Relaxed structures: LaRh2P

In LaRh2P, every Rh atom was replaced by Co, Pd or Pt. Each began in the structure of LaRh2P, and the atoms and the lattice relaxed within its symmetry.

LaRh2P (Cmmm), relaxed in r2SCAN (VASP):
{"group": "Cmmm", "cell": {"a": 4.011, "b": 18.037, "c": 4.058}, "sites": [["La", "4i", 0, 0.3549, 0], ["P", "4j", 0, 0.0763, 0.5], ["Rh", "2a", 0, 0, 0], ["Rh", "2c", 0, 0.5, 0.5], ["Rh", "4j", 0, 0.2033, 0.5]]}

LaRh2P (Cmmm), relaxed in MS0 (VASP):
{"group": "Cmmm", "cell": {"a": 3.988, "b": 18.002, "c": 4.038}, "sites": [["La", "4i", 0, 0.3544, 0], ["P", "4j", 0, 0.0764, 0.5], ["Rh", "2a", 0, 0, 0], ["Rh", "2c", 0, 0.5, 0.5], ["Rh", "4j", 0, 0.2044, 0.5]]}

LaPt2P (Cmmm), relaxed in r2SCAN (VASP):
{"group": "Cmmm", "cell": {"a": 4.189, "b": 18.278, "c": 4.099}, "sites": [["La", "4i", 0, 0.3582, 0], ["P", "4j", 0, 0.0759, 0.5], ["Pt", "2a", 0, 0, 0], ["Pt", "2c", 0, 0.5, 0.5], ["Pt", "4j", 0, 0.203, 0.5]]}

LaPt2P (Cmmm), relaxed in MS0 (VASP):
{"group": "Cmmm", "cell": {"a": 4.155, "b": 18.079, "c": 4.077}, "sites": [["La", "4i", 0, 0.3576, 0], ["P", "4j", 0, 0.0764, 0.5], ["Pt", "2a", 0, 0, 0], ["Pt", "2c", 0, 0.5, 0.5], ["Pt", "4j", 0, 0.2047, 0.5]]}

LaPt2P (Cmmm), held on the lattice of LaRh2P, relaxed in PBEsol (VASP):
{"group": "Cmmm", "cell": {"a": 3.974, "b": 17.91, "c": 4.013}, "sites": [["La", "4i", 0, 0.358, 0], ["P", "4j", 0, 0.0776, 0.5], ["Pt", "2a", 0, 0, 0], ["Pt", "2c", 0, 0.5, 0.5], ["Pt", "4j", 0, 0.204, 0.5]]}
